Relaxed structures: YVO4

In YVO4, one V atom in 8 was replaced by Li or Pd. All runs used one cell of 48 atoms, in which the atoms and the lattice relaxed.

Li substituting for V in YVO4 (I41/a), 1 in 8, spin-polarized, relaxed in HSE06:
{"group": "I-4", "cell": {"a": 7.132, "c": 22.465}, "sites": [["Li", "2c", 0, 0.5, 0.25], ["O", "8g", 0.0457, 0.1977, 0.3367], ["O", "8g", 0.0489, 0.6928, 0.084], ["O", "8g", 0.0518, 0.8028, 0.9601], ["O", "8g", 0.0521, 0.6948, 0.5849], ["O", "8g", 0.0542, 0.8027, 0.4602], ["O", "8g", 0.0612, 0.3056, 0.7098], ["O", "8g", 0.0659, 0.275, 0.2077], ["O", "8g", 0.0719, 0.1919, 0.8339], ["V", "2a", 0, 0, 0], ["V", "2b", 0, 0, 0.5], ["V", "2d", 0, 0.5, 0.75], ["V", "8g", 0.2411, 0.2506, 0.3767], ["Y", "4e", 0, 0, 0.2527], ["Y", "4f", 0, 0.5, 0], ["Y", "8g", 0.2425, 0.7503, 0.8764]]}

Li substituting for V in YVO4 (I41/a), 1 in 8, spin-polarized, relaxed in PBEsol:
{"group": "I-4", "cell": {"a": 7.107, "c": 22.325}, "sites": [["Li", "2c", 0, 0.5, 0.25], ["O", "8g", 0.0394, 0.1981, 0.3365], ["O", "8g", 0.0487, 0.6931, 0.0821], ["O", "8g", 0.0504, 0.6958, 0.5852], ["O", "8g", 0.0505, 0.801, 0.9591], ["O", "8g", 0.0537, 0.2706, 0.2053], ["O", "8g", 0.0545, 0.8004, 0.4597], ["O", "8g", 0.0615, 0.3045, 0.7088], ["O", "8g", 0.0726, 0.1925, 0.8325], ["V", "2a", 0, 0, 0], ["V", "2b", 0, 0, 0.5], ["V", "2d", 0, 0.5, 0.75], ["V", "8g", 0.2372, 0.251, 0.3767], ["Y", "4e", 0, 0, 0.2524], ["Y", "4f", 0, 0.5, 0.501], ["Y", "8g", 0.2419, 0.7555, 0.8754]]}

Li substituting for V in YVO4 (I41/a), 1 in 8, spin-polarized, relaxed in r2SCAN:
{"group": "I-4", "cell": {"a": 7.143, "c": 22.456}, "sites": [["Li", "2c", 0, 0.5, 0.25], ["O", "8g", 0.0438, 0.1981, 0.3364], ["O", "8g", 0.0483, 0.6935, 0.0834], ["O", "8g", 0.0508, 0.8017, 0.9596], ["O", "8g", 0.0508, 0.6955, 0.5848], ["O", "8g", 0.0536, 0.8014, 0.4599], ["O", "8g", 0.0611, 0.3046, 0.7094], ["O", "8g", 0.0617, 0.2749, 0.2071], ["O", "8g", 0.0709, 0.1925, 0.8334], ["V", "2a", 0, 0, 0], ["V", "2b", 0, 0, 0.5], ["V", "2d", 0, 0.5, 0.75], ["V", "8g", 0.2404, 0.2505, 0.3767], ["Y", "4e", 0, 0, 0.2525], ["Y", "4f", 0, 0.5, 0.5003], ["Y", "8g", 0.2425, 0.7519, 0.876]]}

Li substituting for V in YVO4 (I41/a), 1 in 8, spin-polarized, relaxed in r2SCAN+rVV10:
{"group": "I-4", "cell": {"a": 7.122, "c": 22.376}, "sites": [["Li", "2c", 0, 0.5, 0.25], ["O", "8g", 0.0435, 0.1984, 0.3363], ["O", "8g", 0.048, 0.6941, 0.0832], ["O", "8g", 0.0503, 0.6958, 0.5846], ["O", "8g", 0.0503, 0.8012, 0.9594], ["O", "8g", 0.0532, 0.801, 0.4597], ["O", "8g", 0.0602, 0.2758, 0.2071], ["O", "8g", 0.0608, 0.3041, 0.7092], ["O", "8g", 0.07, 0.1928, 0.8332], ["V", "2a", 0, 0, 0], ["V", "2b", 0, 0, 0.5], ["V", "2d", 0, 0.5, 0.75], ["V", "8g", 0.2405, 0.2504, 0.3767], ["Y", "4e", 0, 0, 0.2525], ["Y", "4f", 0, 0.5, 0.5003], ["Y", "8g", 0.2425, 0.7521, 0.8759]]}

Pd substituting for V in YVO4 (I41/a), 1 in 8, spin-polarized, relaxed in HSE06:
48
Lattice="-5.1745 5.0359 0 -5.0327 -4.8944 0 -0.0709 4.9651 11.1625" pbc="T T T"
V -2.585 2.532 0.039
V -7.702 2.58 0.039
O -6.326 -3.099 0.899
O -3.82 -1.72 0.899
O -6.405 1.859 0.907
O -3.882 3.252 0.907
O -6.375 -0.623 1.898
O -8.945 0.84 1.898
O -3.853 0.763 1.934
O -6.434 4.349 1.934
Y -5.073 -2.409 2.781
V -2.556 0.038 2.793
V -7.66 0.109 2.76
Y -5.144 2.556 2.784
O -3.268 -1.208 3.72
O -1.844 1.283 3.72
O -6.932 1.355 3.68
O -3.355 3.757 3.68
O -5.856 -1.174 4.678
O -4.378 1.264 4.715
O -5.909 3.848 4.715
O -4.431 6.285 4.678
V -5.145 0.047 5.615
Y -7.652 2.561 5.585
Y -2.635 2.551 5.585
V -5.142 5.064 5.615
O -6.399 0.802 6.441
O -3.888 4.31 6.441
O -4.014 -0.892 6.598
O -6.273 6.004 6.598
O -3.916 1.739 7.43
O -6.371 3.372 7.43
O -1.677 3.278 7.528
O -3.577 6.728 7.528
Pd -5.214 7.521 7.975
V -5.144 2.556 8.321
Y -7.731 5.074 8.404
Y -2.627 5.003 8.459
O -9.546 3.864 9.218
O -5.915 6.284 9.218
O -5.87 1.347 9.267
O -4.417 3.764 9.267
O -1.894 3.783 10.34
O -6.987 3.862 10.273
O -3.361 6.223 10.34
O -8.474 6.285 10.273
Y -5.177 5.073 11.139
Y -5.252 9.968 11.139

Pd substituting for V in YVO4 (I41/a), 1 in 8, spin-polarized, relaxed in PBEsol:
48
Lattice="-5.1957 5.0332 0 -5.0227 -4.8602 0 -0.0865 4.9467 11.0648" pbc="T T T"
V -2.594 2.532 0.054
V -7.719 2.593 0.054
O -6.312 -3.092 0.903
O -3.829 -1.677 0.903
O -6.414 1.85 0.923
O -3.9 3.274 0.923
O -6.371 -0.626 1.863
O -3.868 0.791 1.901
O -8.966 0.89 1.863
O -6.446 4.333 1.901
V -7.668 0.132 2.719
Y -5.07 -2.384 2.756
V -2.559 0.046 2.756
Y -5.157 2.562 2.764
O -3.279 -1.198 3.702
O -1.839 1.289 3.702
O -6.935 1.371 3.664
O -3.379 3.754 3.664
O -5.866 -1.15 4.625
O -4.448 6.274 4.625
O -4.377 1.283 4.652
O -5.937 3.842 4.652
Y -7.677 2.573 5.539
Y -2.637 2.551 5.539
V -5.153 0.075 5.578
V -5.161 5.05 5.578
O -6.421 0.84 6.405
O -3.893 4.284 6.405
O -4.03 -0.912 6.56
O -6.284 6.036 6.56
O -3.925 1.705 7.33
O -6.389 3.419 7.33
O -1.716 3.273 7.472
O -3.575 6.712 7.472
Pd -5.243 7.509 7.879
V -5.157 2.562 8.218
Y -7.755 5.079 8.331
Y -2.646 4.992 8.386
O -5.887 1.365 9.192
O -4.426 3.76 9.192
O -9.562 3.893 9.157
O -5.947 6.265 9.157
O -1.896 3.78 10.241
O -6.999 3.874 10.167
O -3.395 6.205 10.241
O -8.51 6.284 10.167
Y -5.204 5.074 11.036
Y -5.283 9.944 11.036

Pd substituting for V in YVO4 (I41/a), 1 in 8, spin-polarized, relaxed in r2SCAN:
48
Lattice="-5.1992 5.0517 0 -5.0473 -4.8999 0 -0.076 4.9758 11.1471" pbc="T T T"
V -2.597 2.54 0.046
V -7.734 2.592 0.046
O -6.343 -3.113 0.905
O -3.836 -1.706 0.905
O -6.431 1.855 0.918
O -3.9 3.277 0.918
O -6.395 -0.633 1.886
O -3.871 0.78 1.921
O -8.984 0.865 1.886
O -6.461 4.352 1.921
V -7.689 0.116 2.748
Y -5.09 -2.41 2.779
V -2.566 0.04 2.784
Y -5.166 2.566 2.782
O -3.288 -1.208 3.723
O -1.845 1.289 3.723
O -6.954 1.362 3.684
O -3.378 3.77 3.684
O -5.883 -1.171 4.667
O -4.391 1.277 4.693
O -5.94 3.855 4.693
O -4.449 6.303 4.667
V -5.164 0.059 5.61
Y -7.686 2.574 5.578
Y -2.646 2.559 5.578
V -5.168 5.074 5.61
O -6.426 0.82 6.445
O -3.905 4.313 6.445
O -4.026 -0.898 6.592
O -6.305 6.031 6.592
O -3.934 1.728 7.403
O -6.398 3.404 7.403
O -1.703 3.287 7.522
O -3.582 6.745 7.522
Pd -5.242 7.542 7.956
V -5.166 2.566 8.298
Y -2.642 5.016 8.448
Y -7.765 5.092 8.388
O -9.581 3.89 9.219
O -5.95 6.294 9.219
O -5.899 1.358 9.261
O -4.432 3.774 9.261
O -7.013 3.877 10.248
O -8.518 6.307 10.248
O -1.896 3.794 10.321
O -3.388 6.238 10.321
Y -5.203 5.087 11.123
Y -5.28 9.997 11.123

Pd substituting for V in YVO4 (I41/a), 1 in 8, spin-polarized, relaxed in r2SCAN+rVV10:
48
Lattice="-5.1914 5.0383 0 -5.0339 -4.881 0 -0.0788 4.9597 11.0981" pbc="T T T"
V -2.593 2.534 0.047
V -7.72 2.588 0.047
O -6.328 -3.106 0.904
O -3.828 -1.691 0.904
O -6.42 1.846 0.92
O -3.893 3.276 0.92
O -6.38 -0.634 1.873
O -3.864 0.785 1.909
O -8.967 0.875 1.873
O -6.449 4.337 1.909
V -7.674 0.12 2.732
Y -5.078 -2.399 2.767
V -2.561 0.042 2.768
Y -5.157 2.561 2.77
O -3.283 -1.202 3.711
O -1.838 1.285 3.711
O -6.939 1.36 3.673
O -3.375 3.762 3.673
O -5.871 -1.163 4.645
O -4.442 6.285 4.645
O -4.382 1.278 4.665
O -5.931 3.844 4.665
V -5.153 0.065 5.588
Y -7.673 2.572 5.552
Y -2.641 2.55 5.552
V -5.16 5.057 5.588
O -6.416 0.825 6.424
O -3.897 4.297 6.424
O -4.019 -0.898 6.567
O -6.295 6.02 6.567
O -3.929 1.714 7.36
O -6.384 3.407 7.36
O -1.705 3.274 7.492
O -3.575 6.729 7.492
Pd -5.235 7.521 7.921
V -5.157 2.561 8.255
Y -7.752 5.08 8.349
Y -2.64 5.001 8.411
O -5.891 1.36 9.222
O -4.422 3.762 9.222
O -9.561 3.882 9.186
O -5.943 6.278 9.186
O -6.998 3.868 10.197
O -8.507 6.293 10.197
O -1.892 3.783 10.272
O -3.388 6.22 10.272
Y -5.196 5.072 11.074
Y -5.274 9.969 11.074
